Relaxed structures: Sb4Se3Te3

Biaxial strain was applied to a sheet of Sb4Se3Te3 in its plane. Positive strain is tensile. Only the atoms relaxed in the strained cells.

A sheet of Sb4Se3Te3, relaxed in PBE (VASP):
10
Lattice="4.1862 0.0029 0 -0.005 7.2164 0 0 0 20.6083" pbc="T T F"
Te 2.089 6.003 6.504
Se -0.002 2.364 6.917
Sb -0.003 4.792 8.273
Sb 2.092 1.154 8.419
Se 0 0 10.304
Te 2.091 3.61 10.304
Sb 2.089 6.066 12.189
Sb -0.002 2.424 12.335
Se -0.003 4.852 13.692
Te 2.092 1.216 14.104

A sheet of Sb4Se3Te3, -3% biaxial strain in its plane, relaxed in PBE (VASP):
10
Lattice="4.0608 0.0028 0 -0.0049 7.0012 0 0 0 20.6083" pbc="T T F"
Te 2.026 5.826 6.386
Se -0.002 2.29 6.83
Sb -0.003 4.666 8.217
Sb 2.03 1.106 8.378
Se 0 0 10.304
Te 2.028 3.502 10.304
Sb 2.026 5.898 12.231
Sb -0.002 2.335 12.391
Se -0.003 4.711 13.778
Te 2.03 1.178 14.223

A sheet of Sb4Se3Te3, -1.5% biaxial strain in its plane, relaxed in PBE (VASP):
10
Lattice="4.1236 0.0029 0 -0.0049 7.1095 0 0 0 20.6083" pbc="T T F"
Te 2.058 5.915 6.446
Se -0.002 2.327 6.873
Sb -0.003 4.729 8.246
Sb 2.061 1.13 8.399
Se 0 0 10.304
Te 2.059 3.556 10.304
Sb 2.058 5.982 12.21
Sb -0.002 2.38 12.362
Se -0.003 4.782 13.735
Te 2.061 1.197 14.162

A sheet of Sb4Se3Te3, +1.5% biaxial strain in its plane, relaxed in PBE (VASP):
10
Lattice="4.2491 0.0029 0 -0.0051 7.326 0 0 0 20.6083" pbc="T T F"
Te 2.12 6.094 6.563
Se -0.002 2.402 6.963
Sb -0.003 4.858 8.301
Sb 2.124 1.177 8.442
Se 0 0 10.304
Te 2.122 3.664 10.304
Sb 2.12 6.151 12.166
Sb -0.002 2.468 12.307
Se -0.003 4.924 13.646
Te 2.124 1.235 14.045

A sheet of Sb4Se3Te3, +3% biaxial strain in its plane, relaxed in PBE (VASP):
10
Lattice="4.3119 0.003 0 -0.0052 7.4343 0 0 0 20.6083" pbc="T T F"
Te 2.152 6.183 6.62
Se -0.002 2.439 7.007
Sb -0.003 4.922 8.327
Sb 2.155 1.2 8.463
Se 0 0 10.304
Te 2.153 3.719 10.304
Sb 2.152 6.237 12.146
Sb -0.002 2.513 12.281
Se -0.003 4.995 13.602
Te 2.155 1.255 13.988
